Relaxed structures: Ba2In6Sn

Films of Ba2In6Sn were cut with (10-10) or (11-20) faces. Each has the bulk's composition, and bare surfaces. Indices refer to the conventional cell of the ordered crystal (P-3m1). The in-plane lattice was held at the bulk's, and all atoms relaxed.

Ba2In6Sn (P-3m1), relaxed in PBEsol:
{"group": "P-3m1", "cell": {"a": 6.765, "c": 6.61}, "sites": [["Ba", "2d", "1/3", "2/3", 0.1416], ["In", "6i", 0.1785, 0.357, 0.6606], ["Sn", "1a", 0, 0, 0]]}

The (10-10) surface of Ba2In6Sn (P-3m1), 11.7 Å film, relaxed in r2SCAN:
18
Lattice="6.8628 0 0 0 6.6895 0 0 0 23.0428" pbc="T T F"
In 3.431 2.31 6.394
Ba 0 0.947 6.601
In 1.582 4.352 7.502
In 5.281 4.352 7.502
Sn 3.431 6.659 8.513
In 1.581 2.221 9.63
In 5.282 2.221 9.63
Ba 0 5.745 10.517
In 3.431 4.388 10.561
Ba 3.431 0.944 12.526
In 0 2.301 12.481
In 1.851 4.468 13.412
In 5.012 4.468 13.412
Sn 0 0.031 14.53
In 1.849 2.337 15.541
In 5.014 2.337 15.541
Ba 3.431 5.743 16.442
In 0 4.38 16.648

The (10-10) surface of Ba2In6Sn (P-3m1), 11.7 Å film, relaxed in PBEsol:
18
Lattice="6.7645 0 0 0 6.6099 0 0 0 23.0428" pbc="T T F"
In 3.382 2.261 6.471
Ba 0 0.944 6.697
In 1.551 4.302 7.542
In 5.214 4.302 7.542
Sn 3.382 6.572 8.543
In 1.568 2.189 9.662
In 5.197 2.189 9.662
Ba 0 5.665 10.522
In 3.382 4.349 10.6
In 0 2.261 12.442
Ba 3.382 0.944 12.52
In 1.814 4.421 13.381
In 4.95 4.421 13.381
Sn 0 0.038 14.5
In 1.831 2.308 15.5
In 4.933 2.308 15.5
Ba 3.382 5.666 16.346
In 0 4.349 16.572

The (11-20) surface of Ba2In6Sn (P-3m1), 13.5 Å film, relaxed in r2SCAN:
36
Lattice="6.6895 0 0 0 11.8868 0 0 0 26.2905" pbc="T T F"
In 2.209 0.992 6.607
In 4.481 10.895 6.607
Ba 5.725 2.163 7.847
Ba 0.965 9.724 7.847
In 2.323 3.792 7.88
In 4.367 8.095 7.88
Sn 0 5.943 8.373
In 2.256 1.032 9.656
In 4.433 10.855 9.656
In 4.354 4.853 9.814
In 2.336 7.033 9.814
In 4.438 2.14 11.359
In 2.251 9.747 11.359
Sn 0 0 11.469
Ba 0.981 3.978 11.484
Ba 5.709 7.908 11.484
In 4.378 4.867 13.051
In 2.311 7.019 13.051
In 2.311 1.076 13.24
In 4.378 10.811 13.24
Ba 5.709 1.965 14.807
Sn 0 5.943 14.821
Ba 0.981 9.922 14.807
In 2.251 3.804 14.931
In 4.438 8.083 14.931
In 2.336 1.09 16.477
In 4.354 10.797 16.477
In 4.433 4.912 16.635
In 2.256 6.975 16.635
Sn 0 0 17.918
In 4.367 2.152 18.411
Ba 0.965 3.781 18.443
Ba 5.725 8.106 18.443
In 2.323 9.735 18.411
In 4.481 4.952 19.683
In 2.209 6.935 19.683

The (11-20) surface of Ba2In6Sn (P-3m1), 13.5 Å film, relaxed in PBEsol:
36
Lattice="6.6099 0 0 0 11.7165 0 0 0 26.2905" pbc="T T F"
In 2.171 0.98 6.676
In 4.439 10.737 6.676
Ba 5.647 2.114 7.96
In 2.289 3.752 7.951
In 4.321 7.965 7.951
Ba 0.963 9.603 7.96
Sn 0 5.858 8.412
In 2.224 1.028 9.694
In 4.386 10.688 9.694
In 4.312 4.783 9.877
In 2.298 6.933 9.877
In 4.388 2.101 11.399
In 2.222 9.615 11.399
Sn 0 0 11.496
Ba 0.973 3.92 11.502
Ba 5.637 7.797 11.502
In 4.34 4.799 13.041
In 2.27 6.918 13.041
In 2.27 1.059 13.249
In 4.34 10.657 13.249
Ba 5.637 1.938 14.788
Sn 0 5.858 14.795
Ba 0.973 9.778 14.788
In 2.222 3.757 14.892
In 4.388 7.96 14.892
In 2.298 1.075 16.414
In 4.312 10.642 16.414
In 4.386 4.83 16.596
In 2.224 6.887 16.596
Sn 0 0 17.878
In 4.321 2.106 18.34
Ba 0.963 3.745 18.33
Ba 5.647 7.972 18.33
In 2.289 9.61 18.34
In 4.439 4.878 19.615
In 2.171 6.838 19.615
